Relaxed structures: InGa5S6

In InGa5S6, one In atom in 4 was replaced by Ge, Sn or Pb. All runs used one cell of 48 atoms, in which the atoms and the lattice relaxed.

InGa5S6 (P3m1), relaxed in r2SCAN+D3(BJ):
{"group": "P3m1", "cell": {"a": 3.632, "c": 23.477}, "sites": [["Ga", "1a", 0, 0, 0.0553], ["Ga", "1a", 0, 0, 0.9518], ["Ga", "1b", "1/3", "2/3", 0.6069], ["Ga", "1c", "2/3", "1/3", 0.2793], ["Ga", "1c", "2/3", "1/3", 0.3828], ["In", "1b", "1/3", "2/3", 0.7182], ["S", "1a", 0, 0, 0.235], ["S", "1a", 0, 0, 0.7739], ["S", "1b", "1/3", "2/3", 0.4273], ["S", "1b", "1/3", "2/3", 0.9075], ["S", "1c", "2/3", "1/3", 0.0998], ["S", "1c", "2/3", "1/3", 0.5622]]}

InGa5S6 (P3m1), relaxed in rVV10:
{"group": "P3m1", "cell": {"a": 3.708, "c": 23.427}, "sites": [["Ga", "1a", 0, 0, 0.0493], ["Ga", "1a", 0, 0, 0.9437], ["Ga", "1b", "1/3", "2/3", 0.394], ["Ga", "1c", "2/3", "1/3", 0.6162], ["Ga", "1c", "2/3", "1/3", 0.7218], ["In", "1b", "1/3", "2/3", 0.2805], ["S", "1a", 0, 0, 0.2242], ["S", "1a", 0, 0, 0.7669], ["S", "1b", "1/3", "2/3", 0.0944], ["S", "1b", "1/3", "2/3", 0.5709], ["S", "1c", "2/3", "1/3", 0.4395], ["S", "1c", "2/3", "1/3", 0.8985]]}

InGa5S6 (P3m1), relaxed in r2SCAN+rVV10:
{"group": "P3m1", "cell": {"a": 3.632, "c": 23.488}, "sites": [["Ga", "1a", 0, 0, 0.2793], ["Ga", "1a", 0, 0, 0.3828], ["Ga", "1b", "1/3", "2/3", 0.0553], ["Ga", "1b", "1/3", "2/3", 0.9517], ["Ga", "1c", "2/3", "1/3", 0.6069], ["In", "1c", "2/3", "1/3", 0.7182], ["S", "1a", 0, 0, 0.0999], ["S", "1a", 0, 0, 0.5621], ["S", "1b", "1/3", "2/3", 0.2349], ["S", "1b", "1/3", "2/3", 0.774], ["S", "1c", "2/3", "1/3", 0.4274], ["S", "1c", "2/3", "1/3", 0.9073]]}

Ge substituting for In in InGa5S6 (P3m1), 1 in 4, spin-polarized, relaxed in r2SCAN+D3(BJ):
{"group": "P3m1", "cell": {"a": 7.237, "c": 23.552}, "sites": [["Ga", "1a", 0, 0, 0.6089], ["Ga", "1b", "1/3", "2/3", 0.0553], ["Ga", "1b", "1/3", "2/3", 0.9521], ["Ga", "1c", "2/3", "1/3", 0.2792], ["Ga", "1c", "2/3", "1/3", 0.3823], ["Ga", "3d", 0.0025, 0.5012, 0.6054], ["Ga", "3d", 0.1666, 0.3332, 0.2793], ["Ga", "3d", 0.1666, 0.3333, 0.3825], ["Ga", "3d", 0.3334, 0.1667, 0.0554], ["Ga", "3d", 0.3337, 0.1668, 0.9522], ["Ge", "1a", 0, 0, 0.7269], ["In", "3d", 0.0016, 0.5008, 0.7167], ["S", "1a", 0, 0, 0.4271], ["S", "1a", 0, 0, 0.9079], ["S", "1b", "1/3", "2/3", 0.2349], ["S", "1b", "1/3", "2/3", 0.7736], ["S", "1c", "2/3", "1/3", 0.1], ["S", "1c", "2/3", "1/3", 0.5623], ["S", "3d", 0.1667, 0.3333, 0.0999], ["S", "3d", 0.1684, 0.3369, 0.5611], ["S", "3d", 0.3294, 0.1647, 0.7745], ["S", "3d", 0.3332, 0.1666, 0.2348], ["S", "3d", 0.5, 0, 0.9076], ["S", "3d", 0.5001, 0.0003, 0.427]]}

Ge substituting for In in InGa5S6 (P3m1), 1 in 4, spin-polarized, relaxed in rVV10:
{"group": "P3m1", "cell": {"a": 7.395, "c": 23.506}, "sites": [["Ga", "1a", 0, 0, 0.6081], ["Ga", "1b", "1/3", "2/3", 0.0562], ["Ga", "1b", "1/3", "2/3", 0.9509], ["Ga", "1c", "2/3", "1/3", 0.2782], ["Ga", "1c", "2/3", "1/3", 0.3834], ["Ga", "3d", 0.0024, 0.5012, 0.6044], ["Ga", "3d", 0.1666, 0.3332, 0.2784], ["Ga", "3d", 0.1666, 0.3333, 0.3837], ["Ga", "3d", 0.3334, 0.1667, 0.0563], ["Ga", "3d", 0.3337, 0.1669, 0.951], ["Ge", "1a", 0, 0, 0.7277], ["In", "3d", 0.002, 0.501, 0.7179], ["S", "1a", 0, 0, 0.4291], ["S", "1a", 0, 0, 0.906], ["S", "1b", "1/3", "2/3", 0.2333], ["S", "1b", "1/3", "2/3", 0.7756], ["S", "1c", "2/3", "1/3", 0.1016], ["S", "1c", "2/3", "1/3", 0.5605], ["S", "3d", 0.1667, 0.3333, 0.1015], ["S", "3d", 0.1691, 0.3382, 0.5595], ["S", "3d", 0.3304, 0.1652, 0.776], ["S", "3d", 0.3331, 0.1665, 0.2331], ["S", "3d", 0.5, 0, 0.9057], ["S", "3d", 0.5002, 0.0004, 0.4289]]}

Ge substituting for In in InGa5S6 (P3m1), 1 in 4, spin-polarized, relaxed in r2SCAN+rVV10:
{"group": "P3m1", "cell": {"a": 7.239, "c": 23.565}, "sites": [["Ga", "1a", 0, 0, 0.6093], ["Ga", "1b", "1/3", "2/3", 0.0553], ["Ga", "1b", "1/3", "2/3", 0.9521], ["Ga", "1c", "2/3", "1/3", 0.2792], ["Ga", "1c", "2/3", "1/3", 0.3824], ["Ga", "3d", 0.0024, 0.5012, 0.6054], ["Ga", "3d", 0.1666, 0.3333, 0.2794], ["Ga", "3d", 0.1666, 0.3333, 0.3826], ["Ga", "3d", 0.3334, 0.1667, 0.0554], ["Ga", "3d", 0.3337, 0.1668, 0.9521], ["Ge", "1a", 0, 0, 0.7268], ["In", "3d", 0.0019, 0.5009, 0.7166], ["S", "1a", 0, 0, 0.4273], ["S", "1a", 0, 0, 0.9076], ["S", "1b", "1/3", "2/3", 0.2348], ["S", "1b", "1/3", "2/3", 0.7737], ["S", "1c", "2/3", "1/3", 0.1001], ["S", "1c", "2/3", "1/3", 0.5622], ["S", "3d", 0, 0.5, 0.9074], ["S", "3d", 0.1666, 0.3333, 0.1], ["S", "3d", 0.1682, 0.3365, 0.5611], ["S", "3d", 0.3297, 0.1649, 0.7744], ["S", "3d", 0.3332, 0.1666, 0.2347], ["S", "3d", 0.5001, 0.0002, 0.4272]]}

Sn substituting for In in InGa5S6 (P3m1), 1 in 4, spin-polarized, relaxed in r2SCAN+D3(BJ):
{"group": "P3m1", "cell": {"a": 7.248, "c": 23.544}, "sites": [["Ga", "1a", 0, 0, 0.6027], ["Ga", "1b", "1/3", "2/3", 0.0557], ["Ga", "1b", "1/3", "2/3", 0.9525], ["Ga", "1c", "2/3", "1/3", 0.2792], ["Ga", "1c", "2/3", "1/3", 0.3823], ["Ga", "3d", 0.1666, 0.3331, 0.2794], ["Ga", "3d", 0.1666, 0.3332, 0.3826], ["Ga", "3d", 0.3332, 0.1666, 0.0557], ["Ga", "3d", 0.3332, 0.1666, 0.9524], ["Ga", "3d", 0.5005, 0.001, 0.6062], ["In", "3d", 0.0027, 0.5013, 0.7172], ["S", "1a", 0, 0, 0.4273], ["S", "1a", 0, 0, 0.908], ["S", "1b", "1/3", "2/3", 0.2352], ["S", "1b", "1/3", "2/3", 0.7744], ["S", "1c", "2/3", "1/3", 0.1], ["S", "1c", "2/3", "1/3", 0.5616], ["S", "3d", 0, 0.5, 0.908], ["S", "3d", 0.1666, 0.3332, 0.1002], ["S", "3d", 0.17, 0.34, 0.5608], ["S", "3d", 0.3331, 0.1666, 0.2349], ["S", "3d", 0.3373, 0.1686, 0.7759], ["S", "3d", 0.5001, 0.0003, 0.4271], ["Sn", "1a", 0, 0, 0.7202]]}

Sn substituting for In in InGa5S6 (P3m1), 1 in 4, spin-polarized, relaxed in rVV10:
{"group": "P3m1", "cell": {"a": 7.425, "c": 23.525}, "sites": [["Ga", "1a", 0, 0, 0.6007], ["Ga", "1b", "1/3", "2/3", 0.0572], ["Ga", "1b", "1/3", "2/3", 0.952], ["Ga", "1c", "2/3", "1/3", 0.2778], ["Ga", "1c", "2/3", "1/3", 0.3829], ["Ga", "3d", 0.0018, 0.5009, 0.6042], ["Ga", "3d", 0.1665, 0.3331, 0.2782], ["Ga", "3d", 0.1666, 0.3333, 0.3834], ["Ga", "3d", 0.3332, 0.1666, 0.057], ["Ga", "3d", 0.3335, 0.1668, 0.9519], ["In", "3d", 0.5001, 0.0003, 0.7181], ["S", "1a", 0, 0, 0.4285], ["S", "1a", 0, 0, 0.9069], ["S", "1b", "1/3", "2/3", 0.2335], ["S", "1b", "1/3", "2/3", 0.7745], ["S", "1c", "2/3", "1/3", 0.1018], ["S", "1c", "2/3", "1/3", 0.5604], ["S", "3d", 0.0003, 0.5002, 0.907], ["S", "3d", 0.1666, 0.3331, 0.102], ["S", "3d", 0.1722, 0.3445, 0.558], ["S", "3d", 0.3331, 0.1665, 0.2332], ["S", "3d", 0.3431, 0.1715, 0.7786], ["S", "3d", 0.5003, 0.0007, 0.4282], ["Sn", "1a", 0, 0, 0.7247]]}

Sn substituting for In in InGa5S6 (P3m1), 1 in 4, spin-polarized, relaxed in r2SCAN+rVV10:
{"group": "P3m1", "cell": {"a": 7.249, "c": 23.555}, "sites": [["Ga", "1a", 0, 0, 0.6028], ["Ga", "1b", "1/3", "2/3", 0.0557], ["Ga", "1b", "1/3", "2/3", 0.9525], ["Ga", "1c", "2/3", "1/3", 0.2792], ["Ga", "1c", "2/3", "1/3", 0.3824], ["Ga", "3d", 0.1666, 0.3331, 0.2794], ["Ga", "3d", 0.1666, 0.3332, 0.3826], ["Ga", "3d", 0.3332, 0.1666, 0.0557], ["Ga", "3d", 0.3332, 0.1666, 0.9524], ["Ga", "3d", 0.5005, 0.0011, 0.6062], ["In", "3d", 0.0027, 0.5014, 0.7172], ["S", "1a", 0, 0, 0.4274], ["S", "1a", 0, 0, 0.9078], ["S", "1b", "1/3", "2/3", 0.235], ["S", "1b", "1/3", "2/3", 0.7746], ["S", "1c", "2/3", "1/3", 0.1002], ["S", "1c", "2/3", "1/3", 0.5615], ["S", "3d", 0, 0.5, 0.9078], ["S", "3d", 0.1666, 0.3332, 0.1003], ["S", "3d", 0.1699, 0.3398, 0.5607], ["S", "3d", 0.3331, 0.1666, 0.2348], ["S", "3d", 0.3372, 0.1686, 0.776], ["S", "3d", 0.5001, 0.0003, 0.4272], ["Sn", "1a", 0, 0, 0.7202]]}

Pb substituting for In in InGa5S6 (P3m1), 1 in 4, spin-polarized, relaxed in r2SCAN+D3(BJ):
{"group": "P3m1", "cell": {"a": 7.277, "c": 23.587}, "sites": [["Ga", "1a", 0, 0, 0.5963], ["Ga", "1b", "1/3", "2/3", 0.0564], ["Ga", "1b", "1/3", "2/3", 0.9534], ["Ga", "1c", "2/3", "1/3", 0.2786], ["Ga", "1c", "2/3", "1/3", 0.3816], ["Ga", "3d", 0.0011, 0.5005, 0.6064], ["Ga", "3d", 0.1665, 0.333, 0.2789], ["Ga", "3d", 0.1667, 0.3334, 0.382], ["Ga", "3d", 0.333, 0.1665, 0.0561], ["Ga", "3d", 0.3331, 0.1666, 0.953], ["In", "3d", 0.5017, 0.0033, 0.7185], ["Pb", "1a", 0, 0, 0.7198], ["S", "1a", 0, 0, 0.4263], ["S", "1a", 0, 0, 0.9089], ["S", "1b", "1/3", "2/3", 0.2352], ["S", "1b", "1/3", "2/3", 0.7725], ["S", "1c", "2/3", "1/3", 0.1001], ["S", "1c", "2/3", "1/3", 0.5627], ["S", "3d", 0.0005, 0.5003, 0.9093], ["S", "3d", 0.1666, 0.3331, 0.1004], ["S", "3d", 0.1735, 0.347, 0.5589], ["S", "3d", 0.3331, 0.1665, 0.2348], ["S", "3d", 0.3485, 0.1743, 0.7783], ["S", "3d", 0.5003, 0.0006, 0.426]]}

Pb substituting for In in InGa5S6 (P3m1), 1 in 4, spin-polarized, relaxed in rVV10:
{"group": "P3m1", "cell": {"a": 7.435, "c": 23.527}, "sites": [["Ga", "1a", 0, 0, 0.5954], ["Ga", "1b", "1/3", "2/3", 0.0575], ["Ga", "1b", "1/3", "2/3", 0.9525], ["Ga", "1c", "2/3", "1/3", 0.2775], ["Ga", "1c", "2/3", "1/3", 0.3825], ["Ga", "3d", 0.0013, 0.5006, 0.6054], ["Ga", "3d", 0.1665, 0.3329, 0.2779], ["Ga", "3d", 0.1667, 0.3335, 0.3831], ["Ga", "3d", 0.333, 0.1665, 0.0572], ["Ga", "3d", 0.3331, 0.1666, 0.952], ["In", "3d", 0.5013, 0.0025, 0.7196], ["Pb", "1a", 0, 0, 0.7212], ["S", "1a", 0, 0, 0.4281], ["S", "1a", 0, 0, 0.907], ["S", "1b", "1/3", "2/3", 0.2333], ["S", "1b", "1/3", "2/3", 0.7746], ["S", "1c", "2/3", "1/3", 0.1018], ["S", "1c", "2/3", "1/3", 0.5609], ["S", "3d", 0.0007, 0.5003, 0.9075], ["S", "3d", 0.1665, 0.333, 0.1022], ["S", "3d", 0.1743, 0.3486, 0.5571], ["S", "3d", 0.333, 0.1665, 0.233], ["S", "3d", 0.3493, 0.1746, 0.78], ["S", "3d", 0.5004, 0.0008, 0.4277]]}

Pb substituting for In in InGa5S6 (P3m1), 1 in 4, spin-polarized, relaxed in r2SCAN+rVV10:
{"group": "P3m1", "cell": {"a": 7.278, "c": 23.599}, "sites": [["Ga", "1a", 0, 0, 0.5962], ["Ga", "1b", "1/3", "2/3", 0.0565], ["Ga", "1b", "1/3", "2/3", 0.9535], ["Ga", "1c", "2/3", "1/3", 0.2786], ["Ga", "1c", "2/3", "1/3", 0.3816], ["Ga", "3d", 0.001, 0.5005, 0.6064], ["Ga", "3d", 0.1665, 0.333, 0.2789], ["Ga", "3d", 0.1667, 0.3334, 0.382], ["Ga", "3d", 0.333, 0.1665, 0.0562], ["Ga", "3d", 0.3331, 0.1666, 0.9531], ["In", "3d", 0.5017, 0.0034, 0.7185], ["Pb", "1a", 0, 0, 0.7198], ["S", "1a", 0, 0, 0.4264], ["S", "1a", 0, 0, 0.9088], ["S", "1b", "1/3", "2/3", 0.235], ["S", "1b", "1/3", "2/3", 0.7726], ["S", "1c", "2/3", "1/3", 0.1003], ["S", "1c", "2/3", "1/3", 0.5625], ["S", "3d", 0.0005, 0.5003, 0.9092], ["S", "3d", 0.1666, 0.3331, 0.1006], ["S", "3d", 0.1735, 0.347, 0.5588], ["S", "3d", 0.3331, 0.1665, 0.2347], ["S", "3d", 0.3484, 0.1742, 0.7784], ["S", "3d", 0.5003, 0.0006, 0.4261]]}
